Relaxed structures: InGaO3

In InGaO3, a fraction x of the Ga atoms was replaced by Al. Every composition used one cell of 10 atoms with 2 of these sites, and the atoms and the lattice relaxed.

InGaO3 (Cmc21), relaxed in r2SCAN+D3(BJ) (VASP):
{"group": "Cmc2_1", "cell": {"a": 3.274, "b": 14.65, "c": 5.146}, "sites": [["Ga", "4a", 0, 0.4104, 0.9476], ["In", "4a", 0, 0.1696, 0.9961], ["O", "4a", 0, 0.0594, 0.2997], ["O", "4a", 0, 0.2918, 0.7659], ["O", "4a", 0, 0.3899, 0.2951]]}

InGaO3 (Cmc21), relaxed in PBEsol+D3(BJ) (SIESTA) (doubtful: it relaxed to a cell whose proportions differ from the given one's by over 8%):
{"group": "Cmc2_1", "cell": {"a": 3.361, "b": 13.903, "c": 5.073}, "sites": [["Ga", "4a", 0, 0.4241, 0.9462], ["In", "4a", 0, 0.1673, 0.9941], ["O", "4a", 0, 0.0543, 0.2933], ["O", "4a", 0, 0.2939, 0.7641], ["O", "4a", 0, 0.4043, 0.3068]]}

In2AlGaO6 (Cm), relaxed in r2SCAN+D3(BJ) (VASP) (doubtful: two programs disagree under rev-vdW-DF2):
{"group": "Cm", "cell": {"a": 14.748, "b": 3.238, "c": 5.123, "beta": 91.17}, "sites": [["Al", "2a", 0.095, 0.5, 0.4341], ["Ga", "2a", 0.408, 0, 0.9557], ["In", "2a", 0.1669, 0, 0.9867], ["In", "2a", 0.3284, 0.5, 0.5002], ["O", "2a", 0.0644, 0, 0.3122], ["O", "2a", 0.1128, 0.5, 0.771], ["O", "2a", 0.2054, 0.5, 0.2653], ["O", "2a", 0.2904, 0, 0.7698], ["O", "2a", 0.3887, 0, 0.3035], ["O", "2a", 0.4401, 0.5, 0.8102]]}

In2AlGaO6 (Cm), relaxed in rev-vdW-DF2 (VASP) (doubtful: two programs disagree under rev-vdW-DF2):
{"group": "Cm", "cell": {"a": 14.917, "b": 3.261, "c": 5.163, "beta": 91.03}, "sites": [["Al", "2a", 0.0952, 0.5, 0.4353], ["Ga", "2a", 0.4074, 0, 0.9554], ["In", "2a", 0.1673, 0, 0.9868], ["In", "2a", 0.3281, 0.5, 0.499], ["O", "2a", 0.0647, 0, 0.3132], ["O", "2a", 0.1126, 0.5, 0.7728], ["O", "2a", 0.2054, 0.5, 0.2651], ["O", "2a", 0.2903, 0, 0.7687], ["O", "2a", 0.3893, 0, 0.3037], ["O", "2a", 0.4396, 0.5, 0.8087]]}

InAlO3 (Cmc21), relaxed in rev-vdW-DF2 (VASP) (doubtful: two programs disagree under rev-vdW-DF2):
{"group": "Cmc2_1", "cell": {"a": 3.234, "b": 14.974, "c": 5.128}, "sites": [["Al", "4a", 0, 0.4035, 0.558], ["In", "4a", 0, 0.1695, 0.5095], ["O", "4a", 0, 0.0651, 0.178], ["O", "4a", 0, 0.2934, 0.7308], ["O", "4a", 0, 0.3869, 0.2192]]}
